Relaxed structures: PtAl

In PtAl, one Al atom in 16 was replaced by Co or Cu. All runs used one cell of 32 atoms, in which the atoms and the lattice relaxed.

Co substituting for Al in PtAl (P213), 1 in 16, spin-polarized, relaxed in r2SCAN:
{"group": "R3", "cell": {"a": 13.772, "c": 8.475}, "sites": [["Al", "9b", 0.051, 0.8561, 0.2013], ["Al", "9b", 0.0524, 0.3544, 0.1978], ["Al", "9b", 0.136, 0.1151, 0.864], ["Al", "9b", 0.149, 0.6984, 0.1956], ["Al", "9b", 0.1662, 0.8327, 0.739], ["Co", "3a", 0, 0, 0.407], ["Pt", "3a", 0, 0, 0.0906], ["Pt", "9b", 0.0001, 0.4999, 0.0944], ["Pt", "9b", 0.0196, 0.6358, 0.6355], ["Pt", "9b", 0.0217, 0.1372, 0.6381], ["Pt", "9b", 0.0321, 0.2179, 0.9691], ["Pt", "9b", 0.1841, 0.4653, 0.9659]]}

Co substituting for Al in PtAl (P213), 1 in 16, spin-polarized, relaxed in PBEsol:
{"group": "R3", "cell": {"a": 13.731, "c": 8.453}, "sites": [["Al", "9b", 0.0507, 0.8561, 0.2023], ["Al", "9b", 0.0525, 0.3544, 0.1981], ["Al", "9b", 0.1356, 0.1146, 0.8643], ["Al", "9b", 0.1494, 0.698, 0.1948], ["Al", "9b", 0.1663, 0.8329, 0.7391], ["Co", "3a", 0, 0, 0.4041], ["Pt", "3a", 0, 0, 0.0912], ["Pt", "9b", 0.0192, 0.6359, 0.6358], ["Pt", "9b", 0.0211, 0.136, 0.6369], ["Pt", "9b", 0.0329, 0.2182, 0.9687], ["Pt", "9b", 0.1668, 0.334, 0.4286], ["Pt", "9b", 0.1837, 0.4656, 0.9663]]}

Co substituting for Al in PtAl (P213), 1 in 16, spin-polarized, relaxed in HSE06:
{"group": "R3", "cell": {"a": 13.762, "c": 8.471}, "sites": [["Al", "9b", 0, 0.5008, 0.4057], ["Al", "9b", 0.0514, 0.856, 0.2002], ["Al", "9b", 0.0524, 0.3547, 0.1976], ["Al", "9b", 0.1363, 0.1153, 0.8636], ["Al", "9b", 0.1485, 0.6984, 0.1963], ["Co", "3a", 0, 0, 0.4073], ["Pt", "3a", 0, 0, 0.0926], ["Pt", "9b", 0.0004, 0.5002, 0.0968], ["Pt", "9b", 0.0178, 0.6347, 0.6345], ["Pt", "9b", 0.0201, 0.137, 0.6384], ["Pt", "9b", 0.0325, 0.2169, 0.9689], ["Pt", "9b", 0.1826, 0.4641, 0.9647]]}

Cu substituting for Al in PtAl (P213), 1 in 16, relaxed in r2SCAN:
{"group": "R3", "cell": {"a": 13.767, "c": 8.472}, "sites": [["Al", "9b", 0.0508, 0.8555, 0.2006], ["Al", "9b", 0.053, 0.3551, 0.1976], ["Al", "9b", 0.1355, 0.1146, 0.8649], ["Al", "9b", 0.1503, 0.6981, 0.1947], ["Al", "9b", 0.1657, 0.8323, 0.7386], ["Cu", "3a", 0, 0, 0.409], ["Pt", "3a", 0, 0, 0.0946], ["Pt", "9b", 0.0003, 0.5001, 0.0943], ["Pt", "9b", 0.0193, 0.6357, 0.6353], ["Pt", "9b", 0.0211, 0.1374, 0.6398], ["Pt", "9b", 0.0318, 0.2175, 0.9691], ["Pt", "9b", 0.1827, 0.4644, 0.964]]}

Cu substituting for Al in PtAl (P213), 1 in 16, relaxed in PBEsol:
{"group": "R3", "cell": {"a": 13.736, "c": 8.452}, "sites": [["Al", "9b", 0, 0.501, 0.4052], ["Al", "9b", 0.0507, 0.8557, 0.2009], ["Al", "9b", 0.0529, 0.3551, 0.1977], ["Al", "9b", 0.1354, 0.1147, 0.8649], ["Al", "9b", 0.1504, 0.698, 0.1945], ["Cu", "3a", 0, 0, 0.4085], ["Pt", "3a", 0, 0, 0.0951], ["Pt", "9b", 0, 0.5001, 0.0953], ["Pt", "9b", 0.0186, 0.6355, 0.6351], ["Pt", "9b", 0.0204, 0.1368, 0.6392], ["Pt", "9b", 0.0322, 0.2174, 0.9688], ["Pt", "9b", 0.1823, 0.4642, 0.9639]]}

Cu substituting for Al in PtAl (P213), 1 in 16, relaxed in HSE06:
{"group": "R3", "cell": {"a": 13.748, "c": 8.47}, "sites": [["Al", "9b", 0.0509, 0.856, 0.2004], ["Al", "9b", 0.0532, 0.3554, 0.1975], ["Al", "9b", 0.136, 0.1149, 0.8645], ["Al", "9b", 0.1504, 0.6979, 0.1946], ["Al", "9b", 0.1654, 0.832, 0.7387], ["Cu", "3a", 0, 0, 0.4091], ["Pt", "3a", 0, 0, 0.0954], ["Pt", "9b", 0.0004, 0.5001, 0.0967], ["Pt", "9b", 0.0173, 0.6347, 0.6343], ["Pt", "9b", 0.0197, 0.1372, 0.6402], ["Pt", "9b", 0.0325, 0.2166, 0.9689], ["Pt", "9b", 0.1809, 0.4632, 0.9627]]}
